Hexagonal Co4SnP from first principles

This crystal was derived from Co4GaBi (P-6m2; itself made from Co2Ge by substitution) by replacing Ga by Ge, then replacing Bi by P, then replacing Ge by Sn.

We optimised the atoms and lattice with plane-wave PBE in VASP, keeping the symmetry. For comparison we relaxed it with the machine-learned potential SevenNet-0.

Computing times, on virtual CPUs of a shared server
Method | k-points | One run
PBE (VASP) | 12×12×8 | 3 min on 8 CPUs
SevenNet-0 | n/a | under 1 s on 1 CPU
One run is the wall time to compute the 6-atom cell from scratch, at fixed geometry with those k-points, plus any analysis of its bands, orbitals and charges, which differs between methods.

A machine-learned potential finds that this structure, once disturbed, distorts and gains at least 179 meV per atom. The density of states is a broadened average over interpolated bands, and can be 20% or more from the value at the Fermi level itself. The formation energy's elemental references include orthorhombic P. The spins were started parallel, and another order may lie lower.

The crystal is hexagonal (P-6m2). Its primitive cell in JSON:
{"lattice_angstrom": [[4.0614, 0.0, 0.0], [-2.0307, 3.5173, 0.0], [0.0, 0.0, 5.1189]], "species": ["Co", "Co", "Co", "Co", "Sn", "P"], "fractional": [[0.3333, 0.6667, 0.0], [0.6667, 0.3333, 0.2379], [0.6667, 0.3333, 0.7621], [0.0, 0.0, 0.5], [0.3333, 0.6667, 0.5], [0.0, 0.0, 0.0]]}

Property | PBE | SevenNet-0
Formation energy (eV/atom) | 0.059 | −0.033
Spin moment per atom (μB) | 0.24 | n/a
Volume per atom (Å³) | 12.19 | 12.24
Density of states at E_F (states/eV per atom) | 1.02 | n/a

It has no band gap in PBE, and the states at the Fermi level are mainly Co d.

At 0 K, SevenNet-0 finds it unstable against strain. In PBE it is unstable against its elements.